Relaxed structures: IrNi2Cu2Al5

In IrNi2Cu2Al5, a fraction x of the Cu atoms was replaced by Pt. Every composition used one cell of 10 atoms with 2 of these sites, and the atoms and the lattice relaxed.

IrNi2Cu2Al5 (Cm), relaxed in r2SCAN (GPAW):
{"group": "Cm", "cell": {"a": 11.828, "b": 4.062, "c": 6.834, "beta": 123.43}, "sites": [["Al", "2a", 0.1354, 0.5, 0.2638], ["Al", "2a", 0.1567, 0, 0.8522], ["Al", "2a", 0.3377, 0.5, 0.1471], ["Al", "2a", 0.3698, 0, 0.7401], ["Al", "2a", 0.4975, 0, 0.4871], ["Cu", "2a", 0.2445, 0.5, 0.7237], ["Cu", "2a", 0.4996, 0.5, 0.0131], ["Ir", "2a", 0.4039, 0.5, 0.561], ["Ni", "2a", 0.1039, 0, 0.4473], ["Ni", "2a", 0.251, 0, 0.2645]]}

IrNi2Cu2Al5 (Cm), relaxed in PBE (SIESTA):
{"group": "Cm", "cell": {"a": 11.913, "b": 4.11, "c": 6.895, "beta": 123.34}, "sites": [["Al", "2a", 0.0028, 0.5, 0.5132], ["Al", "2a", 0.1268, 0.5, 0.2552], ["Al", "2a", 0.163, 0, 0.8537], ["Al", "2a", 0.3433, 0.5, 0.1472], ["Al", "2a", 0.3664, 0, 0.7392], ["Cu", "2a", 0.0004, 0, 0.9871], ["Cu", "2a", 0.2555, 0, 0.2771], ["Ir", "2a", 0.0971, 0, 0.4406], ["Ni", "2a", 0.249, 0.5, 0.7348], ["Ni", "2a", 0.3956, 0.5, 0.5519]]}

IrNi2CuPtAl5 (Cm), relaxed in r2SCAN (GPAW):
{"group": "Cm", "cell": {"a": 11.905, "b": 4.028, "c": 6.929, "beta": 122.22}, "sites": [["Al", "2a", 0.1375, 0.5, 0.2644], ["Al", "2a", 0.1502, 0, 0.8474], ["Al", "2a", 0.3392, 0.5, 0.1465], ["Al", "2a", 0.3717, 0, 0.7459], ["Al", "2a", 0.4973, 0, 0.4877], ["Cu", "2a", 0.2395, 0.5, 0.7196], ["Ir", "2a", 0.3975, 0.5, 0.5504], ["Ni", "2a", 0.1128, 0, 0.4618], ["Ni", "2a", 0.2556, 0, 0.2591], ["Pt", "2a", 0.4986, 0.5, 0.0172]]}

IrNi2CuPtAl5 (Cm), relaxed in PBE (SIESTA):
{"group": "Cm", "cell": {"a": 11.997, "b": 4.077, "c": 6.986, "beta": 122.18}, "sites": [["Al", "2a", 0.1364, 0.5, 0.2628], ["Al", "2a", 0.1504, 0, 0.848], ["Al", "2a", 0.3386, 0.5, 0.1461], ["Al", "2a", 0.3739, 0, 0.748], ["Al", "2a", 0.497, 0, 0.4869], ["Cu", "2a", 0.2394, 0.5, 0.7193], ["Ir", "2a", 0.397, 0.5, 0.5496], ["Ni", "2a", 0.113, 0, 0.462], ["Ni", "2a", 0.2557, 0, 0.26], ["Pt", "2a", 0.4986, 0.5, 0.0172]]}

IrNi2Pt2Al5 (Cm), relaxed in PBE (SIESTA):
{"group": "Cm", "cell": {"a": 12.196, "b": 4.079, "c": 7.057, "beta": 122.09}, "sites": [["Al", "2a", 0.0041, 0.5, 0.509], ["Al", "2a", 0.1259, 0.5, 0.252], ["Al", "2a", 0.1555, 0, 0.8503], ["Al", "2a", 0.3495, 0.5, 0.153], ["Al", "2a", 0.3609, 0, 0.731], ["Ir", "2a", 0.1033, 0, 0.4547], ["Ni", "2a", 0.2437, 0.5, 0.7348], ["Ni", "2a", 0.4015, 0.5, 0.5579], ["Pt", "2a", 0.2627, 0, 0.2706], ["Pt", "2a", 0.493, 0.5, 0.9865]]}
